Computed properties of Ta2SiGe3 (Cm)

This crystal was modelled from Mo2SiGe3 (Cm; itself made from MoGe2 by substitution) by replacing Mo by Ta.

Method
We optimised the atoms and lattice with plane-wave r2SCAN in our DFT code, keeping the symmetry. For comparison we relaxed it with PBEsol (our DFT code).

Computing times, on virtual CPUs of a shared AMD EPYC server
Method | k-points | One run
r2SCAN (our DFT code) | 13×13×7 | 4.1 min on 1 CPU
PBEsol (our DFT code) | 13×13×7 | 2.7 min on 1 CPU
SCAN (VASP) | 13×13×7 | not given
HSE06 (our DFT code) | 11×11×6 | 2.7 min on 8 CPUs
HISS+SOC (our DFT code) | 11×11×6 | 6.9 min on 16 CPUs
One run is the wall time to compute the 6-atom cell from scratch, at fixed geometry with those k-points, plus any analysis of its bands, orbitals and charges, which differs between methods.

The plasma energy is the unscreened one, from the bands' slopes on the Fermi surface, which was sampled on a fine grid of its own, and not on the k-mesh. It is not the plasmon's energy, which is shifted by transitions between bands. Among metals that have been measured, Drude fits to optical data mostly come within 10% of such values for simple and noble metals. They are up to about 40% lower for transition metals and their compounds, and lower still for strongly correlated ones. The mean over directions is a root mean square. Spin-orbit coupling can matter with Ta: in tests on metals with 5d elements, it lowered the plasma energy by 5% typically and 17% at most. The resistivity is only the part that phonons cause in a perfect, ordered crystal, by the Boltzmann equation with harmonic phonons and no thermal expansion. In tests, half of 74 compounds measured 1.1 to 2 times r2SCAN's value, or 1.2 to 2.1 times PBEsol's, in part from their defects. A quarter measured more, carbides often several times as much, and a few about a third less than was computed. Spin-orbit coupling is left out, and can matter with Ta: in tests with Ta, W, Re, Ir and Pt, leaving it out put the resistivity 4 to 36% low. The mean over directions is the inverse of the mean conductivity, and is near a polycrystal's value.

Structure
{"space_group": "Cm (No. 8)", "abc_angstrom": [9.025, 3.35, 6.709], "angles": [90, 111.81, 90], "sites": [["Si", "2a", 0.6626, 0, 0.831], ["Ge", "2a", 0.6651, 0, 0.3328], ["Ge", "2a", 0.3342, 0, 0.1623], ["Ge", "2a", 0.3348, 0, 0.6719], ["Ta", "2a", 0.0017, 0, 0.9971], ["Ta", "2a", 0.0016, 0, 0.5048]]}

Stability
At 0 K, r2SCAN finds no imaginary vibration in a supercell of 192 atoms.

Properties
Property | Method and value
Formation energy (eV/atom) | r2SCAN gives −0.188, PBEsol gives −0.323
Volume per atom (Å³) | r2SCAN gives 15.69, PBEsol gives 15.50
Resistivity from phonons at 300 K (mean over directions), in μΩ cm | r2SCAN gives 10.8, PBEsol gives 10.5
Drude plasma energy (mean over directions), in eV | r2SCAN gives 5.71, PBEsol gives 5.57

It has no band gap in r2SCAN, and the states at the Fermi level are mainly Ta d and Ge p. It has none in HSE06 or HISS+SOC either.